Relaxed structures: BaCoP2O7

In BaCoP2O7, one P atom in 12 (site 1 of 2) was replaced by Si or Ge. All runs used one cell of 66 atoms, in which the atoms and the lattice relaxed.

BaCoP2O7 (P-1), spin-polarized, relaxed in r2SCAN:
{"group": "P-1", "cell": {"a": 5.32, "b": 7.35, "c": 7.596, "alpha": 102.84, "beta": 92.21, "gamma": 93.89}, "sites": [["Ba", "2i", 0.2019, 0.2762, 0.4313], ["Co", "2i", 0.1983, 0.114, 0.8957], ["O", "2i", 0.0706, 0.8859, 0.299], ["O", "2i", 0.1063, 0.8466, 0.9112], ["O", "2i", 0.2099, 0.5237, 0.7531], ["O", "2i", 0.2721, 0.6266, 0.0898], ["O", "2i", 0.2974, 0.6513, 0.4259], ["O", "2i", 0.4373, 0.2284, 0.1052], ["O", "2i", 0.4529, 0.1114, 0.7038], ["P", "2i", 0.2915, 0.6898, 0.9004], ["P", "2i", 0.2995, 0.7682, 0.2859]]}

Si substituting for P (site 1 of 2) in BaCoP2O7 (P-1), 1 in 12, spin-polarized, relaxed in r2SCAN:
66
Lattice="-5.9032 7.2457 -0.0203 5.4979 1.7235 -7.495 -4.4967 -5.7728 -7.2902" pbc="T T T"
O 0.307 -3.131 -14.15
P -0.754 -1.99 -14.054
O -0.434 -1.034 -12.963
P -3.233 1.055 -12.686
O -4.553 1.848 -12.615
O -2.022 1.98 -12.642
O -3.188 -0.015 -11.629
Ba -4.074 4.545 -11.61
Ba -0.545 0.255 -10.565
O -1.469 4.857 -10.603
O -0.948 -2.484 -10.537
Ba -5.924 0.232 -10.54
O -5.48 2.888 -9.598
O -2.684 2.889 -9.6
O -0.152 2.963 -9.639
O -2.099 -4.463 -9.507
P -0.877 -3.548 -9.475
P -1.449 3.782 -9.547
O 1.609 -1.436 -9.373
O -3.674 -1.465 -9.208
Si 1.945 -0.487 -8.169
O -1.954 0.114 -8.171
O 3.423 0.21 -8.182
Co -4.095 2.618 -8.181
Co 1.212 2.598 -8.234
Co -3.487 -4.769 -8.09
P -3.357 -0.498 -8.123
O -7.227 -0.001 -8.095
O -1.437 4.502 -8.104
O -6.132 -2.924 -7.958
O -0.862 -2.815 -8.038
O -4.424 0.632 -8.03
O 0.812 0.714 -8.042
O -0.484 2.609 -6.761
O 1.266 6.095 -6.831
O -3.471 -1.284 -6.722
Co -0.753 0.608 -6.667
O -5.785 2.545 -6.729
O 2.335 3.18 -6.721
P -1.559 3.731 -6.695
O -4.071 5.965 -6.712
Co -1.439 7.916 -6.728
Co -6.114 0.566 -6.566
O -8.262 3.024 -6.59
O -2.956 3.106 -6.647
P -6.869 3.661 -6.646
O -6.575 4.632 -5.56
O -1.26 4.705 -5.611
P -3.425 -0.558 -5.284
O -2.189 0.336 -5.259
P -4.047 6.708 -5.329
O -2.807 7.621 -5.28
O -4.721 0.26 -5.166
O 0.568 0.313 -5.199
Ba 1.005 2.969 -4.268
O -3.38 -1.638 -4.238
Ba -4.286 2.924 -4.205
O -4.012 5.685 -4.211
O -1.709 3.222 -3.159
Ba -0.851 -1.34 -3.134
O -2.893 1.235 -2.161
O -0.364 1.327 -2.219
P -1.664 2.138 -2.114
O -4.441 4.173 -1.819
P -4.129 5.149 -0.743
O -5.198 6.276 -0.649

Si substituting for P (site 1 of 2) in BaCoP2O7 (P-1), 1 in 12, spin-polarized, relaxed in PBEsol:
66
Lattice="-5.8781 7.2795 0.0174 5.5062 1.7184 -7.4833 -4.421 -5.7914 -7.2265" pbc="T T T"
O 0.389 -3.178 -14.08
P -0.664 -2.02 -13.956
O -0.303 -1.085 -12.847
P -3.118 1.052 -12.592
O -1.889 1.969 -12.553
O -4.441 1.853 -12.5
O -3.069 -0.035 -11.539
Ba -4.022 4.563 -11.507
O -0.912 -2.49 -10.477
Ba -5.806 0.239 -10.465
Ba -0.449 0.244 -10.516
O -1.439 4.883 -10.538
O -0.115 2.968 -9.591
O -5.402 2.904 -9.512
O -2.667 2.911 -9.533
P -1.416 3.794 -9.484
O -2.065 -4.478 -9.441
P -0.834 -3.563 -9.414
O 1.592 -1.41 -9.373
O -3.647 -1.431 -9.176
Si 1.989 -0.486 -8.158
O 3.485 0.182 -8.194
Co 1.226 2.594 -8.175
P -3.287 -0.487 -8.073
O -1.866 0.102 -8.136
Co -4.045 2.61 -8.1
Co -3.435 -4.791 -8.011
O -0.806 -2.826 -7.969
O -7.101 -0.009 -8.02
O -4.347 0.665 -7.955
O 0.863 0.739 -8.016
O -1.392 4.522 -8.034
O -6.047 -2.921 -7.862
O 1.289 6.108 -6.811
O -3.408 -1.294 -6.682
O -5.723 2.514 -6.664
O -0.454 2.599 -6.705
O 2.33 3.194 -6.673
O -4.017 5.987 -6.667
Co -1.388 7.945 -6.685
Co -0.69 0.638 -6.647
O -2.942 3.128 -6.579
P -6.795 3.656 -6.552
P -1.528 3.738 -6.631
Co -6.023 0.573 -6.503
O -8.211 3.048 -6.487
O -1.2 4.694 -5.529
O -6.457 4.597 -5.441
P -3.984 6.735 -5.276
P -3.349 -0.56 -5.237
O -2.103 0.33 -5.216
O 0.601 0.316 -5.172
O -2.731 7.639 -5.219
O -4.656 0.26 -5.108
O -3.3 -1.651 -4.189
Ba 0.99 2.976 -4.233
O -3.952 5.699 -4.158
Ba -4.274 2.939 -4.136
Ba -0.789 -1.342 -3.127
O -1.712 3.247 -3.137
O -0.359 1.336 -2.205
O -2.913 1.261 -2.134
P -1.668 2.154 -2.088
O -4.453 4.235 -1.821
P -4.102 5.188 -0.726
O -5.156 6.342 -0.615

Ge substituting for P (site 1 of 2) in BaCoP2O7 (P-1), 1 in 12, spin-polarized, relaxed in r2SCAN:
66
Lattice="-5.9224 7.2535 0.0037 5.5181 1.7029 -7.506 -4.5015 -5.7945 -7.3136" pbc="T T T"
O 0.319 -3.168 -14.176
P -0.747 -2.031 -14.085
O -0.427 -1.07 -12.996
P -3.221 1.015 -12.701
O -2.004 1.933 -12.655
O -4.538 1.814 -12.62
Ba -4.076 4.505 -11.664
O -3.182 -0.057 -11.644
O -0.957 -2.518 -10.579
Ba -0.558 0.226 -10.593
O -1.49 4.852 -10.605
Ba -5.913 0.201 -10.537
O -5.51 2.85 -9.612
O -2.691 2.864 -9.614
O -0.159 2.968 -9.647
P -1.465 3.771 -9.555
O -2.111 -4.482 -9.54
P -0.879 -3.579 -9.514
O 1.546 -1.593 -9.453
O -3.676 -1.487 -9.204
Ge 1.972 -0.556 -8.203
O -1.956 0.094 -8.172
O 3.547 0.21 -8.23
Co -4.111 2.608 -8.196
Co 1.204 2.61 -8.24
Co -3.492 -4.785 -8.121
O -0.856 -2.844 -8.074
P -3.359 -0.516 -8.12
O -7.224 -0.038 -8.099
O 0.759 0.741 -8.068
O -1.469 4.489 -8.108
O -6.144 -2.948 -7.979
O -4.426 0.614 -8.034
O -0.488 2.614 -6.755
O 1.277 6.078 -6.82
O -3.474 -1.295 -6.714
Co -0.754 0.61 -6.668
O -5.795 2.529 -6.735
O -2.966 3.073 -6.651
O 2.347 3.16 -6.729
P -6.881 3.644 -6.657
P -1.579 3.72 -6.694
Co -1.412 7.905 -6.705
Co -6.112 0.548 -6.571
O -8.274 3.009 -6.601
O -4.068 5.874 -6.601
O -6.59 4.614 -5.567
O -1.294 4.702 -5.611
P -3.423 -0.566 -5.277
O -2.176 0.315 -5.255
P -4.043 6.71 -5.275
O -2.8 7.619 -5.269
O -4.714 0.262 -5.164
O 0.593 0.316 -5.212
Ba 1.004 2.964 -4.262
O -3.383 -1.643 -4.225
Ba -4.304 2.94 -4.199
O -4.019 5.734 -4.112
Ba -0.81 -1.332 -3.17
O -1.719 3.222 -3.157
O -2.915 1.245 -2.158
O -0.379 1.323 -2.22
P -1.678 2.137 -2.112
O -4.457 4.172 -1.793
P -4.129 5.153 -0.724
O -5.183 6.292 -0.622

Ge substituting for P (site 1 of 2) in BaCoP2O7 (P-1), 1 in 12, spin-polarized, relaxed in PBEsol:
66
Lattice="-5.8925 7.2878 0.0335 5.5237 1.7076 -7.4951 -4.4298 -5.8121 -7.2474" pbc="T T T"
O 0.401 -3.202 -14.104
P -0.66 -2.049 -13.986
O -0.301 -1.11 -12.878
P -3.112 1.02 -12.61
O -1.88 1.932 -12.57
O -4.432 1.826 -12.508
O -3.068 -0.069 -11.559
Ba -4.019 4.528 -11.567
O -0.93 -2.524 -10.518
Ba -5.804 0.215 -10.468
Ba -0.467 0.22 -10.545
O -1.462 4.895 -10.539
O -0.117 2.992 -9.602
O -2.073 -4.502 -9.467
O 1.506 -1.533 -9.465
O -5.424 2.875 -9.531
O -2.67 2.899 -9.547
P -1.43 3.799 -9.492
P -0.837 -3.592 -9.449
O -3.649 -1.45 -9.175
Ge 2.013 -0.54 -8.195
O 3.611 0.188 -8.24
Co 1.219 2.621 -8.185
P -3.291 -0.501 -8.075
O -1.873 0.092 -8.139
Co -4.057 2.599 -8.118
Co -3.439 -4.806 -8.04
O -0.801 -2.851 -8.003
O -7.1 -0.044 -8.025
O -4.353 0.65 -7.963
O 0.804 0.779 -8.034
O -1.424 4.522 -8.037
O -6.06 -2.943 -7.881
O 1.297 6.1 -6.807
O -3.412 -1.302 -6.678
O -5.731 2.501 -6.677
O -0.456 2.61 -6.708
O 2.344 3.183 -6.683
Co -1.358 7.946 -6.671
Co -0.7 0.643 -6.646
O -2.951 3.1 -6.587
P -6.803 3.643 -6.568
P -1.547 3.733 -6.633
O -4.017 5.898 -6.571
Co -6.026 0.558 -6.51
O -8.219 3.036 -6.504
O -6.468 4.58 -5.453
O -1.233 4.692 -5.529
P -3.351 -0.565 -5.233
O -2.099 0.32 -5.216
O 0.618 0.318 -5.187
P -3.981 6.738 -5.238
O -2.726 7.64 -5.223
O -4.656 0.261 -5.108
O -3.303 -1.652 -4.182
Ba 0.989 2.976 -4.231
Ba -4.286 2.953 -4.131
O -3.959 5.747 -4.076
Ba -0.751 -1.331 -3.166
O -1.718 3.248 -3.134
O -0.367 1.335 -2.206
O -2.926 1.266 -2.131
P -1.676 2.153 -2.086
O -4.463 4.236 -1.801
P -4.1 5.192 -0.711
O -5.138 6.357 -0.593
